Tetragonal LaGdPt2Bi2 from first principles

LaGdPt2Bi2 was built from GdPtBi (F-43m) by making a 1 + 1 superlattice of Gd and La (001) planes.

Method
VASP relaxed the cell in PBE, with PBE PAW potentials (La, Gd, Pt, Bi_d), a 500 eV cutoff, Gaussian smearing of 0.02 eV, at least 30 steps in each loop of a response to a field. A copy was also relaxed with the machine-learned potential PET-OMat-S.

Computing times, on virtual CPUs of a shared server
Method | k-points | One run
PBE (VASP) | 5×5×4 | 3.5 min on 12 CPUs
r2SCAN (VASP) | 5×5×4 | 17 min on 2 CPUs
HSEsol (VASP) | 3×3×2 | 7 min on 6 CPUs
PET-OMat-S | n/a | under 1 s on 1 CPU
One run is the wall time to compute the 6-atom cell from scratch, at fixed geometry with those k-points, plus any analysis of its bands, orbitals and charges, which differs between methods.

PBE: Without U the 4f levels lie too near the Fermi level. The spins were started parallel, and another order may lie lower.

Properties
Property | Method and value
Formation energy (eV/atom) | PBE gives −1.024, PET-OMat-S gives −0.995
Spin moment per atom (μB) | PBE gives 1.17
Volume per atom (Å³) | PBE gives 27.16, PET-OMat-S gives 27.13
Bulk modulus (GPa) | PET-OMat-S gives 82

It has no band gap in PBE.

Stability
At 0 K, PET-OMat-S finds no imaginary vibration in a supercell of 48 atoms.

Structure
The crystal is tetragonal, P-4m2 (No. 115), with a = 4.867 Å, c = 6.881 Å. Its sites are La 1b (1/2, 1/2, 0); Gd 1d (0, 0, 1/2); Pt 2g (1/2, 0, 0.259); Bi 1a (0, 0, 0), 1c (1/2, 1/2, 1/2).